Relaxed structures from a DFT study of Rh on La's site in La2O3 (P-3m1)

They can include metastable forms and reference structures, such as a clean host or a free molecule. Learned potentials proposed many of the starting structures, and made any amorphous part.

A periodic cell (La23O36Rh, atomic moments summing to 2 μB), relaxed in r2SCAN:
60
Lattice="7.8705 0 -6.1266 -3.9353 6.8161 -6.1266 3.9353 6.8161 6.1266" pbc="T T T"
O 3.983 9.121 -8.52
O 5.909 5.759 -8.399
O 1.968 5.726 -8.261
La 1.991 8.004 -7.77
La 3.954 4.557 -7.657
La 5.908 7.972 -7.639
O 5.689 3.688 -6.26
O 4.065 6.907 -6.154
O 5.859 10.143 -6.223
O 1.931 3.43 -6.087
O 7.83 6.84 -6.098
O 2.078 10.173 -6.149
O -0.021 6.8 -6.034
La -1.997 5.633 -4.667
La 0.114 9.085 -4.68
La 3.923 2.333 -4.579
La 1.894 5.659 -4.588
La 5.86 5.681 -4.642
La 3.978 9.072 -4.612
La 7.886 9.059 -4.581
La 5.946 12.561 -4.607
Rh 8.696 2.769 -4.236
O 7.889 4.468 -4.07
O -2.059 8.028 -4.142
O 5.696 1.091 -3.961
O 2.011 7.918 -3.953
O 7.861 11.325 -3.958
O 3.998 11.353 -3.963
O -0.035 4.521 -3.922
O 3.897 4.598 -3.9
O 5.922 7.94 -3.913
O 0.015 9.022 -2.271
O 5.928 5.641 -2.182
O 9.812 5.688 -2.242
O 2.019 12.493 -2.18
O -0.011 2.262 -2.117
O 1.92 5.645 -2.084
O 3.943 9.08 -2.148
O 7.887 9.053 -2.138
O 3.874 2.323 -2.039
La -0.002 11.344 -1.568
La 7.903 4.547 -1.475
La 3.952 4.598 -1.501
La 1.968 7.947 -1.52
La 5.928 7.937 -1.502
La 3.971 11.354 -1.52
La 1.899 1.099 -1.421
La -0.1 4.517 -1.432
La 9.862 7.937 -1.431
O -0.009 13.32 -0.179
O 7.852 6.743 -0.064
O 3.93 6.811 0.003
O 1.944 10.211 0.013
O 1.867 3.385 0.203
La 2.056 5.738 1.492
La 5.986 5.711 1.538
La 3.951 9.1 1.537
O 4.011 4.552 2.089
O 1.992 7.965 2.203
O 5.912 7.968 2.204

A periodic cell (La23O36Rh, charge +2, atomic moments summing to 2 μB), relaxed in r2SCAN:
60
Lattice="7.8705 0 -6.1266 -3.9353 6.8161 -6.1266 3.9353 6.8161 6.1266" pbc="T T T"
O 5.912 5.695 -8.374
O 1.863 5.804 -8.325
La 3.822 4.642 -7.699
La 5.845 7.868 -7.554
La 1.923 8.047 -7.555
O 3.934 9.086 -7.205
O 2.029 3.486 -6.217
O 4.059 6.479 -6.08
O 7.836 6.54 -6.099
O -0.227 6.985 -6.097
O 6.133 10.494 -6.078
O 7.85 0.537 -6.03
O 6.392 3.155 -6.027
Rh 7.87 2.271 -4.915
La 4.032 2.229 -4.636
La 2.053 5.6 -4.637
La 6.008 5.632 -4.62
La -1.985 5.785 -4.636
La -0.094 9.026 -4.622
La 3.934 9.086 -4.649
La 7.899 9.197 -4.638
La 5.899 12.603 -4.623
O -0.032 4.591 -4.115
O 4.056 4.483 -3.983
O 1.972 7.92 -4.03
O 5.928 7.974 -4.027
O 3.906 11.367 -4.033
O 7.864 11.487 -3.982
O 6.356 1.443 -3.879
O 7.912 4.011 -3.872
O -2.457 8.193 -3.875
O 0.001 2.276 -2.428
O 3.94 2.252 -2.248
O 2.007 5.587 -2.193
O 6.062 5.712 -2.194
O 9.822 5.682 -2.244
O -0.053 8.935 -2.198
O 7.936 9.165 -2.193
O 1.871 12.509 -2.197
O 3.937 9.087 -2.139
La 1.918 1.169 -1.612
La -0.011 4.492 -1.612
La 4.079 4.591 -1.573
La 1.996 7.874 -1.558
La 5.958 8.016 -1.555
La 9.897 7.972 -1.609
La -0.028 11.215 -1.57
La 3.857 11.372 -1.562
La 7.972 4.533 -1.43
O 3.969 6.726 -0.092
O 1.878 10.246 -0.088
O 5.546 3.466 0.044
O 8.132 6.925 0.033
O 1.493 3.111 0.101
La 3.937 9.091 1.37
La 1.876 5.617 1.495
La 5.796 5.644 1.486
O 1.951 7.902 2.013
O 5.957 7.959 2.008
O 3.823 4.473 2.144

A periodic cell (La23O36Rh, charge +4), relaxed in r2SCAN:
60
Lattice="7.8705 0 -6.1266 -3.9353 6.8161 -6.1266 3.9353 6.8161 6.1266" pbc="T T T"
O 5.344 8.248 -9.994
O 5.922 5.698 -8.409
O 1.852 5.806 -8.282
La 3.837 4.663 -7.712
La 5.844 7.837 -7.523
La 1.9 8.063 -7.532
O 3.934 9.083 -7.231
O 2.137 3.419 -6.136
O 4.144 6.489 -6.054
O 7.837 6.489 -6.114
O -0.278 7.011 -6.114
O 6.087 10.565 -6.054
O 7.846 0.635 -6.036
O 6.471 3.109 -6.04
Rh 7.874 2.274 -4.909
La 3.983 2.238 -4.673
La -1.966 5.737 -4.673
La 2.093 5.579 -4.646
La 6.017 5.652 -4.599
La -0.08 9.008 -4.604
La 3.932 9.084 -4.643
La 7.897 9.247 -4.648
La 5.867 12.604 -4.603
O -0.007 4.589 -4.128
O 4.088 4.487 -3.982
O 1.973 7.904 -4.027
O 5.939 7.983 -4.025
O 3.889 11.372 -4.027
O 7.843 11.52 -3.979
O 6.427 1.482 -3.872
O 7.909 3.924 -3.871
O -0.002 2.271 -2.439
O 3.939 2.246 -2.285
O 9.812 5.688 -2.28
O 2.028 5.567 -2.215
O 6.074 5.719 -2.155
O -0.052 8.923 -2.16
O 7.938 9.194 -2.217
O 1.846 12.497 -2.216
O 3.935 9.086 -2.102
La 1.934 1.156 -1.647
La -0.003 4.507 -1.644
La 4.092 4.569 -1.588
La 1.992 7.835 -1.566
La 5.989 8.031 -1.565
La 9.873 7.971 -1.642
La -0.056 11.215 -1.581
La 3.827 11.389 -1.57
La 7.998 4.543 -1.4
O 3.861 6.67 -0.011
O 8.168 6.95 0.009
O 1.883 10.364 -0.012
O 1.428 3.074 0.083
O 5.516 3.395 0.071
La 3.938 9.086 1.353
La 5.759 5.62 1.475
La 1.918 5.652 1.453
O 1.933 7.921 2.003
O 5.944 7.931 1.995
O 3.814 4.444 2.149

A periodic cell (La23O36Rh, charge +4, atomic moments summing to 1.9 μB), relaxed in r2SCAN:
60
Lattice="7.8705 0 -6.1266 -3.9353 6.8161 -6.1266 3.9353 6.8161 6.1266" pbc="T T T"
O 4.024 9.039 -8.635
O 5.889 5.772 -8.343
O 1.942 5.772 -8.238
La 3.873 4.623 -7.616
La 1.992 7.998 -7.579
La 5.923 7.93 -7.381
O 2.029 10.078 -6.151
O 7.77 13.182 -6.185
O 2.024 3.438 -6.077
O 7.79 6.828 -6.079
O 3.982 6.934 -6.13
O 5.792 10.182 -6.147
O -0.152 6.956 -5.991
O 6.291 3.254 -5.786
La 3.851 2.286 -4.662
La -2.076 5.57 -4.696
La 0.076 9.087 -4.66
La 1.935 5.666 -4.595
La 5.936 5.779 -4.552
La 5.928 12.435 -4.612
La 3.941 9.083 -4.497
La 7.958 9.07 -4.456
Rh 7.402 2.588 -4.341
O 6.116 1.252 -4.077
O 7.941 4.368 -4.041
O -0.05 4.554 -3.989
O 4.003 4.565 -4.039
O 1.978 7.933 -3.916
O 3.962 11.329 -3.881
O 5.946 7.973 -3.837
O 7.821 11.306 -3.819
O 4.003 2.226 -2.275
O 9.813 5.606 -2.265
O -0.136 8.918 -2.297
O 0.019 2.283 -2.161
O 1.967 5.638 -2.178
O 6.005 5.651 -2.176
O 1.992 12.501 -2.16
O 3.922 9.072 -2.021
O 7.996 9.101 -1.932
La 0 4.549 -1.571
La 4.011 4.546 -1.581
La 1.979 1.127 -1.514
La 1.934 7.907 -1.517
La 0.004 11.277 -1.55
La 3.922 11.361 -1.488
La 7.96 4.545 -1.417
La 9.957 7.821 -1.444
La 5.938 7.958 -1.436
O 2.263 3.519 -0.131
O 3.93 6.714 0.015
O 7.982 6.676 0.043
O 1.844 10.278 0.115
O 1.002 2.026 0.933
La 2.112 5.693 1.469
La 5.946 5.664 1.547
La 3.928 9.094 1.517
O 4.003 4.501 2.15
O 5.914 7.953 2.117
O 2.017 7.908 2.214

A periodic cell (La23O36Rh, charge -2), relaxed in r2SCAN:
60
Lattice="7.8705 0 -6.1266 -3.9353 6.8161 -6.1266 3.9353 6.8161 6.1266" pbc="T T T"
O 3.936 9.067 -8.501
O 1.965 5.662 -8.335
O 5.902 5.687 -8.316
La 1.979 7.942 -7.761
La 5.901 7.988 -7.759
La 3.925 4.519 -7.672
O 5.604 3.548 -6.272
O 3.904 6.852 -6.165
O 5.866 10.123 -6.226
O 2.057 10.18 -6.187
O 0.037 6.672 -6.124
La 3.928 9.056 -4.669
La 3.91 2.285 -4.578
La -1.986 5.627 -4.634
La 5.838 5.647 -4.65
La 1.893 5.665 -4.6
La 7.862 9.02 -4.633
La 0.009 9.116 -4.64
La 5.94 12.519 -4.65
Rh 8.845 2.828 -4.154
O 7.8 4.608 -4.086
O -1.918 7.867 -4.124
O 5.67 1.028 -3.969
O 1.975 7.909 -3.957
O 5.883 7.913 -3.975
O 3.973 11.34 -4.013
O 7.861 11.295 -3.987
O -0.023 4.499 -3.874
O 3.874 4.556 -3.905
O 5.874 5.641 -2.191
O 9.805 5.717 -2.167
O 0.051 9.048 -2.22
O 7.84 9.035 -2.203
O 3.932 9.069 -2.216
O 2.018 12.496 -2.184
O -0.019 2.257 -2.072
O 1.914 5.634 -2.09
O 3.868 2.276 -2.046
La 7.873 4.485 -1.62
La -0.012 11.352 -1.568
La 3.922 4.551 -1.482
La 1.974 7.931 -1.513
La 5.889 7.918 -1.53
La 3.955 11.342 -1.54
La 1.883 1.085 -1.368
La -0.072 4.506 -1.381
La 9.814 7.973 -1.418
O 0.024 13.305 -0.162
O 3.962 6.839 -0.034
O 7.785 6.843 -0.046
O -0.008 6.867 -0.017
O 2.005 10.159 -0.002
O 5.832 10.216 0.009
O 2.017 3.451 0.155
La 1.988 5.654 1.534
La 5.981 5.723 1.508
La 3.927 9.082 1.558
O 4.038 4.593 2.126
O 1.975 7.96 2.218
O 5.876 7.962 2.241

A periodic cell (La23O36Rh, charge -4), relaxed in r2SCAN:
60
Lattice="7.8705 0 -6.1266 -3.9353 6.8161 -6.1266 3.9353 6.8161 6.1266" pbc="T T T"
O 1.97 5.577 -8.379
O 5.932 5.745 -8.294
La 5.878 8.095 -7.838
La 3.963 4.498 -7.666
La 1.868 7.804 -7.656
O 3.799 8.966 -7.136
O 5.579 3.447 -6.272
O 0.075 6.622 -6.22
O 6.164 10.297 -6.125
O 3.826 6.373 -6.043
La 3.923 9.101 -4.759
La 5.811 5.615 -4.693
La 7.882 9.053 -4.704
La 6.003 12.52 -4.67
La 3.982 2.22 -4.556
La -1.937 5.653 -4.632
La 1.965 5.651 -4.646
La -0.037 9.281 -4.646
O -1.866 7.868 -4.117
O 5.867 7.924 -4.121
O 1.956 7.99 -4.109
O 3.988 11.36 -4.096
Rh 8.867 2.809 -3.971
O 7.766 4.544 -4.039
O 7.944 11.336 -3.981
O 5.805 1.034 -3.856
O -0.008 4.499 -3.885
O 3.913 4.474 -3.882
O 5.93 5.709 -2.26
O 7.831 9.024 -2.293
O 3.943 9.075 -2.261
O 1.935 5.753 -2.246
O 0.104 9.103 -2.217
O 2.038 12.518 -2.198
O 3.919 2.22 -2.052
O -0.016 2.289 -2.085
O 9.722 5.77 -2.109
La 7.856 4.424 -1.67
La 5.894 7.944 -1.574
La 1.997 7.959 -1.565
La 3.938 11.323 -1.566
La -0.051 11.416 -1.553
La 3.927 4.573 -1.501
La 1.897 1.144 -1.386
La 0.044 4.562 -1.437
La 9.812 8.02 -1.434
O 2.111 3.661 -0.274
O 0.042 13.362 -0.155
O 4.004 6.918 -0.066
O 0.162 6.834 -0.012
O 7.787 7.013 0.016
O 2.07 10.171 -0.008
O 5.818 10.174 -0.015
O 5.644 3.705 0.097
La 1.909 5.653 1.542
La 5.952 5.743 1.474
La 3.941 9.081 1.522
O 3.966 4.73 2.192
O 2 7.968 2.215
O 5.879 8.009 2.285

A periodic cell (La23O36Rh, charge -3, atomic moments summing to 0.9 μB), relaxed in r2SCAN:
60
Lattice="7.8705 0 -6.1266 -3.9353 6.8161 -6.1266 3.9353 6.8161 6.1266" pbc="T T T"
O 1.948 5.589 -8.376
O 5.923 5.705 -8.266
La 5.951 8.01 -7.79
La 3.928 4.494 -7.663
La 1.877 7.818 -7.671
O 3.862 9.001 -7.408
O 5.571 3.445 -6.275
O 0.035 6.632 -6.203
O 6.154 10.253 -6.146
O 3.817 6.463 -6.04
La 3.914 9.066 -4.821
La 5.771 5.617 -4.683
La 7.857 9.048 -4.68
La -0.019 9.221 -4.657
La 5.988 12.493 -4.666
La 3.956 2.218 -4.561
La -1.955 5.634 -4.624
La 1.93 5.64 -4.629
Rh 8.832 2.821 -4.206
O 7.762 4.613 -4.068
O -1.895 7.849 -4.077
O 5.844 7.915 -4.108
O 1.965 7.953 -4.1
O 3.985 11.316 -4.119
O 7.923 11.321 -3.96
O 5.79 1.039 -3.881
O -0.027 4.482 -3.871
O 3.874 4.463 -3.886
O 7.812 9.014 -2.26
O 0.08 9.083 -2.258
O 3.929 9.058 -2.302
O 1.913 5.692 -2.189
O 5.88 5.675 -2.235
O 2.039 12.486 -2.222
O -0.008 2.266 -2.066
O 9.755 5.74 -2.134
O 3.886 2.221 -2.045
La 7.851 4.493 -1.668
La 1.987 7.947 -1.577
La 5.868 7.933 -1.585
La 3.933 11.295 -1.583
La -0.027 11.376 -1.561
La 3.906 4.541 -1.493
La 1.89 1.071 -1.399
La -0.007 4.526 -1.411
La 9.801 8.006 -1.444
O 0.062 6.895 -0.072
O 3.95 6.891 -0.065
O 0.08 13.315 -0.147
O 2.108 3.614 -0.035
O 7.798 6.908 -0.025
O 2.049 10.155 -0.035
O 5.798 10.165 -0.031
O 5.694 3.61 0.074
La 1.948 5.679 1.537
La 5.951 5.703 1.471
La 3.941 9.072 1.541
O 3.966 4.682 2.179
O 1.987 7.974 2.217
O 5.878 7.967 2.252

A periodic cell (La23O36Rh, charge -1, atomic moments summing to 1 μB), relaxed in r2SCAN:
60
Lattice="7.8705 0 -6.1266 -3.9353 6.8161 -6.1266 3.9353 6.8161 6.1266" pbc="T T T"
O 3.97 9.112 -8.517
O 5.914 5.725 -8.358
O 1.972 5.707 -8.288
La 2.007 7.995 -7.777
La 3.949 4.549 -7.654
La 5.895 7.975 -7.672
O 5.675 3.65 -6.249
O 4.012 6.915 -6.175
O 5.859 10.144 -6.209
O 2.086 10.18 -6.176
O 1.919 3.431 -6.096
O -0.003 6.753 -6.069
O 7.841 6.853 -6.112
La 0.059 9.094 -4.658
La 3.925 2.322 -4.582
La -1.994 5.661 -4.638
La 1.897 5.666 -4.594
La 5.877 5.663 -4.626
La 3.959 9.072 -4.63
La 7.883 9.051 -4.595
La 5.944 12.545 -4.622
Rh 8.751 2.796 -4.236
O -1.978 7.966 -4.097
O 5.695 1.072 -3.978
O 7.868 4.556 -4.037
O 1.996 7.92 -3.954
O 7.865 11.319 -3.961
O 3.985 11.356 -3.974
O -0.027 4.521 -3.903
O 3.893 4.589 -3.905
O 5.912 7.937 -3.928
O 5.897 5.655 -2.169
O 9.822 5.698 -2.206
O 0.025 9.041 -2.241
O 3.94 9.085 -2.166
O 2.02 12.505 -2.181
O -0.012 2.263 -2.103
O 3.884 2.307 -2.062
O 1.919 5.654 -2.096
O 7.877 9.054 -2.149
La 0.003 11.35 -1.558
La 7.882 4.53 -1.522
La 3.93 4.579 -1.49
La 5.914 7.938 -1.508
La 1.967 7.952 -1.515
La 3.966 11.362 -1.524
La 1.904 1.11 -1.408
La -0.079 4.514 -1.409
La 9.855 7.943 -1.42
O 0.002 13.329 -0.167
O 7.835 6.775 -0.057
O 3.944 6.83 -0.012
O 1.966 10.192 0.009
O 1.961 3.424 0.146
La 2.025 5.697 1.512
La 5.982 5.719 1.527
La 3.937 9.1 1.546
O 4.025 4.566 2.108
O 1.986 7.962 2.213
O 5.901 7.973 2.209

A periodic cell (La23O36Rh, charge +1, atomic moments summing to 2.9 μB), relaxed in r2SCAN:
60
Lattice="7.8705 0 -6.1266 -3.9353 6.8161 -6.1266 3.9353 6.8161 6.1266" pbc="T T T"
O 4.023 9.145 -8.606
O 5.9 5.758 -8.416
O 1.961 5.739 -8.248
La 1.969 8 -7.748
La 3.949 4.564 -7.648
La 5.943 7.944 -7.604
O 5.705 3.704 -6.253
O 5.843 10.137 -6.255
O 4.086 6.924 -6.164
O 2.102 10.151 -6.164
O 1.941 3.435 -6.076
O -0.012 6.821 -6.054
O 7.804 6.848 -6.114
La -2.014 5.621 -4.684
La 0.141 9.041 -4.678
La 3.929 2.342 -4.574
La 1.901 5.639 -4.582
La 5.863 5.689 -4.633
La 3.99 9.074 -4.606
La 7.894 9.076 -4.569
La 5.944 12.582 -4.592
Rh 8.642 2.74 -4.233
O 7.889 4.466 -4.053
O -2.074 8.023 -4.128
O 2.021 7.902 -3.95
O 7.848 11.332 -3.954
O 4 11.359 -3.97
O 5.715 1.12 -3.934
O -0.04 4.531 -3.935
O 3.909 4.602 -3.89
O 5.934 7.949 -3.906
O 9.815 5.693 -2.266
O 0.017 9.009 -2.289
O 5.938 5.655 -2.167
O 1.999 12.467 -2.208
O 0.012 2.27 -2.12
O 1.926 5.623 -2.051
O 3.949 9.081 -2.139
O 7.901 9.062 -2.127
O 3.859 2.334 -2.009
La -0.019 11.329 -1.583
La 1.902 1.055 -1.461
La -0.131 4.532 -1.465
La 3.98 4.616 -1.505
La 1.978 7.947 -1.518
La 5.941 7.957 -1.498
La 3.967 11.349 -1.528
La 7.915 4.594 -1.434
La 9.879 7.944 -1.432
O -0.008 13.321 -0.19
O 7.886 6.725 -0.067
O 3.917 6.82 0.016
O 1.93 10.221 0.015
O 1.733 3.311 0.323
La 5.972 5.692 1.523
La 2.048 5.786 1.487
La 3.969 9.105 1.529
O 3.971 4.525 2.033
O 5.928 7.949 2.19
O 2.001 7.977 2.202

A periodic cell (La23O36Rh, charge +3, atomic moments summing to 2.8 μB), relaxed in r2SCAN:
60
Lattice="7.8705 0 -6.1266 -3.9353 6.8161 -6.1266 3.9353 6.8161 6.1266" pbc="T T T"
O 5.365 8.22 -9.995
O 5.915 5.702 -8.394
O 1.854 5.813 -8.307
La 3.822 4.658 -7.705
La 5.839 7.857 -7.531
La 1.917 8.057 -7.529
O 3.935 9.089 -7.215
O 2.069 3.46 -6.19
O 4.101 6.486 -6.066
O 7.834 6.507 -6.099
O -0.249 7 -6.101
O 6.108 10.533 -6.064
O 7.847 0.617 -6.022
O 6.444 3.121 -6.024
Rh 7.871 2.273 -4.901
La 4.008 2.234 -4.656
La -1.971 5.757 -4.654
La 2.072 5.589 -4.646
La 6.006 5.654 -4.616
La -0.078 9.013 -4.615
La 3.933 9.085 -4.641
La 7.9 9.222 -4.646
La 5.876 12.6 -4.609
O -0.023 4.592 -4.124
O 4.073 4.482 -3.988
O 1.974 7.911 -4.027
O 5.935 7.981 -4.026
O 3.896 11.37 -4.027
O 7.853 11.506 -3.984
O 6.403 1.468 -3.868
O 7.911 3.935 -3.867
O 0.001 2.273 -2.432
O 3.948 2.247 -2.269
O 9.81 5.68 -2.27
O 2.019 5.575 -2.202
O 6.078 5.714 -2.187
O -0.059 8.921 -2.186
O 7.937 9.182 -2.202
O 1.853 12.504 -2.2
O 3.936 9.086 -2.123
La 1.935 1.162 -1.64
La -0.008 4.505 -1.635
La 4.097 4.584 -1.583
La 1.994 7.86 -1.56
La 5.969 8.021 -1.557
La 9.878 7.968 -1.639
La -0.045 11.202 -1.579
La 3.844 11.38 -1.56
La 7.986 4.541 -1.394
O 3.925 6.701 -0.062
O 1.876 10.292 -0.062
O 8.153 6.929 0.022
O 1.448 3.083 0.102
O 5.535 3.434 0.057
La 3.938 9.088 1.363
La 1.901 5.639 1.47
La 5.775 5.636 1.482
O 1.942 7.907 2.002
O 5.958 7.95 1.999
O 3.816 4.456 2.142

A periodic cell (La23O36Rh, charge +6, atomic moments summing to 1.9 μB), relaxed in r2SCAN:
60
Lattice="7.8705 0 -6.1266 -3.9353 6.8161 -6.1266 3.9353 6.8161 6.1266" pbc="T T T"
O 5.37 7.9 -9.916
O 5.889 5.552 -8.151
O 1.832 5.762 -8.221
La 3.766 4.624 -7.633
La 5.891 7.84 -7.466
La 1.859 7.951 -7.396
O 2.234 10.188 -6.368
O 5.775 10.171 -6.296
O 2.069 3.437 -6.057
O 7.765 6.812 -6.06
O -0.135 6.91 -6.12
O 3.942 6.978 -6.147
O 7.838 0.285 -6.015
O 6.516 2.828 -5.848
Rh 7.872 1.832 -4.901
La 4.023 2.268 -4.59
La 5.89 5.919 -4.579
La 7.894 9.145 -4.584
La -2.016 5.574 -4.544
La 1.989 5.598 -4.533
La -0.221 8.89 -4.531
La 3.856 9.133 -4.531
La 5.846 12.57 -4.482
O 7.916 4.536 -4.01
O 4.086 4.566 -4.023
O 1.874 7.904 -3.957
O -0.014 4.583 -3.947
O 5.875 8.078 -3.898
O 3.911 11.403 -3.921
O 7.757 11.411 -3.927
O 6.439 1.199 -3.757
O 7.938 3.318 -3.486
O 0.056 2.256 -2.321
O 9.922 5.694 -2.283
O 3.979 2.286 -2.183
O 6.035 5.796 -2.191
O -0.111 8.921 -2.198
O 1.803 12.476 -2.211
O 7.946 9.173 -2.094
O 2.043 5.532 -2.014
O 3.867 9.099 -2.036
La 1.976 1.098 -1.615
La 4.183 4.577 -1.572
La 9.894 7.955 -1.612
La -0.066 11.18 -1.596
La 0.009 4.449 -1.49
La 1.936 7.885 -1.513
La 5.931 8.081 -1.468
La 3.792 11.391 -1.471
La 7.98 4.756 -1.264
O 8.111 6.826 0.036
O 1.809 10.36 0.04
O 3.962 6.756 0.081
O 1.395 2.779 0.276
La 2.128 5.814 1.421
La 5.857 5.666 1.523
La 4.011 9.115 1.455
O 3.898 4.354 1.97
O 6.028 7.946 2.078
O 1.993 7.98 2.077

A periodic cell (La23O36Rh, charge +6, atomic moments summing to 3.6 μB), relaxed in r2SCAN:
60
Lattice="7.8705 0 -6.1266 -3.9353 6.8161 -6.1266 3.9353 6.8161 6.1266" pbc="T T T"
O 5.365 7.913 -9.918
O 5.886 5.554 -8.162
O 1.832 5.772 -8.23
La 3.765 4.63 -7.633
La 5.889 7.833 -7.465
La 1.865 7.959 -7.394
O 2.226 10.192 -6.356
O 5.777 10.165 -6.292
O 2.068 3.449 -6.055
O 7.765 6.805 -6.066
O -0.133 6.912 -6.123
O 3.941 6.976 -6.149
O 7.843 0.283 -6.031
O 6.52 2.836 -5.85
Rh 7.874 1.831 -4.914
La 4.019 2.267 -4.601
La -2.006 5.572 -4.551
La 5.906 5.902 -4.571
La 7.887 9.153 -4.584
La 1.995 5.603 -4.523
La -0.21 8.893 -4.53
La 3.862 9.132 -4.531
La 5.839 12.566 -4.489
O 4.087 4.565 -4.021
O 1.88 7.909 -3.955
O 7.917 4.522 -3.946
O -0.011 4.583 -3.95
O 5.878 8.069 -3.897
O 3.908 11.405 -3.927
O 7.758 11.422 -3.932
O 6.448 1.21 -3.759
O 7.941 3.28 -3.46
O 0.051 2.249 -2.33
O 9.929 5.691 -2.273
O 3.98 2.286 -2.191
O 6.037 5.799 -2.176
O -0.11 8.921 -2.191
O 1.799 12.478 -2.212
O 7.944 9.178 -2.098
O 2.042 5.529 -2.007
O 3.864 9.108 -2.034
La 1.978 1.106 -1.627
La 4.181 4.58 -1.569
La 9.888 7.954 -1.623
La -0.063 11.181 -1.593
La 0.005 4.445 -1.491
La 1.943 7.877 -1.518
La 5.924 8.087 -1.462
La 3.796 11.399 -1.476
La 7.983 4.747 -1.269
O 8.108 6.825 0.027
O 1.821 10.368 0.047
O 3.952 6.751 0.077
O 1.398 2.789 0.277
La 2.113 5.804 1.428
La 4.005 9.11 1.447
La 5.846 5.665 1.52
O 3.893 4.354 1.975
O 6.025 7.944 2.069
O 1.982 7.978 2.067

A periodic cell (La23O36Rh, charge +5, atomic moments summing to 2.8 μB), relaxed in r2SCAN:
60
Lattice="7.8705 0 -6.1266 -3.9353 6.8161 -6.1266 3.9353 6.8161 6.1266" pbc="T T T"
O 5.381 7.888 -9.907
O 1.833 5.754 -8.225
O 5.882 5.528 -8.121
La 3.757 4.615 -7.623
La 5.882 7.848 -7.463
La 1.872 7.955 -7.421
O 2.258 10.185 -6.378
O 5.759 10.155 -6.312
O 3.904 7 -6.181
O -0.136 6.912 -6.121
O 7.76 6.876 -6.084
O 7.836 0.299 -5.995
O 2.06 3.44 -6.044
O 6.502 2.855 -5.862
Rh 7.866 1.892 -4.87
La 4.04 2.271 -4.576
La 5.921 5.873 -4.564
La 7.89 9.124 -4.578
La -2.029 5.577 -4.521
La 1.975 5.609 -4.523
La -0.245 8.88 -4.525
La 3.856 9.127 -4.53
La 5.847 12.569 -4.504
O 7.939 4.619 -4.114
O 4.069 4.566 -4.017
O -0.017 4.587 -3.932
O 1.869 7.907 -3.947
O 5.872 8.062 -3.898
O 3.914 11.392 -3.908
O 7.756 11.401 -3.919
O 6.394 1.197 -3.766
O 7.926 3.327 -3.516
O 0.058 2.261 -2.313
O 9.969 5.7 -2.266
O 3.963 2.302 -2.173
O 6.019 5.79 -2.185
O -0.108 8.927 -2.204
O 1.822 12.472 -2.219
O 7.939 9.162 -2.081
O 2.034 5.54 -2.004
O 3.864 9.101 -2.028
La 1.971 1.09 -1.603
La 4.172 4.585 -1.554
La 9.894 7.951 -1.592
La -0.04 11.179 -1.592
La 0.007 4.442 -1.455
La 1.929 7.887 -1.503
La 5.922 8.065 -1.463
La 3.803 11.391 -1.473
La 7.988 4.709 -1.367
O 8.101 6.796 0.028
O 1.806 10.356 0.035
O 4 6.763 0.069
O 1.409 2.786 0.27
La 5.879 5.663 1.503
La 2.133 5.786 1.454
La 4.014 9.109 1.464
O 3.923 4.341 1.964
O 6.039 7.942 2.079
O 1.993 7.979 2.083

A periodic cell (La23O36Rh, charge +5, atomic moments summing to 2.8 μB), relaxed in r2SCAN:
60
Lattice="7.8705 0 -6.1266 -3.9353 6.8161 -6.1266 3.9353 6.8161 6.1266" pbc="T T T"
O 3.54 8.704 -8.952
O 5.873 5.635 -8.372
O 1.87 5.777 -8.427
La 3.821 4.604 -7.745
La 5.882 7.802 -7.517
La 1.902 7.874 -7.377
O 5.869 3.65 -6.16
O 3.942 6.861 -6.2
O 2.151 10.064 -6.231
O 5.73 10.081 -6.199
O 2.139 3.464 -6.059
O 7.75 6.683 -6.116
O -0.029 6.863 -6.072
O 7.919 0.51 -5.504
O 6.372 2.456 -5.487
La 5.78 12.417 -4.658
Rh 8.225 2.188 -4.597
La 3.866 2.329 -4.638
La -1.97 5.639 -4.619
La 7.887 9.063 -4.611
La 2.031 5.567 -4.506
La 6.045 5.677 -4.521
La 0.095 8.951 -4.528
La 3.961 9.034 -4.494
O 7.793 11.372 -4.096
O 8.061 4.099 -4.044
O -0.005 4.531 -3.973
O 4.08 4.599 -3.875
O 2.008 7.845 -3.863
O 5.931 7.913 -3.879
O 3.891 11.321 -3.908
O -2.031 8.177 -3.832
O -0.057 2.206 -2.232
O 3.986 2.221 -2.206
O 7.923 9.119 -2.177
O 6.164 5.636 -2.101
O 9.856 5.587 -2.128
O 0.021 8.93 -2.113
O 1.855 12.494 -2.093
O 2.032 5.494 -2.016
O 3.969 9.054 -2.004
La 1.97 1.141 -1.576
La 7.934 4.222 -1.591
La 9.797 7.894 -1.552
La 0.011 11.142 -1.553
La -0.029 4.484 -1.544
La 4.152 4.537 -1.522
La 5.971 7.953 -1.472
La 3.868 11.354 -1.481
La 2.021 7.818 -1.433
O 3.99 6.651 0.026
O 1.926 10.259 0.044
O 1.525 2.945 0.172
O 8.088 6.976 0.246
La 2.055 5.618 1.523
La 5.898 5.69 1.532
La 3.9 9.065 1.497
O 3.964 4.403 2.12
O 1.941 7.836 2.085
O 5.902 7.956 2.134
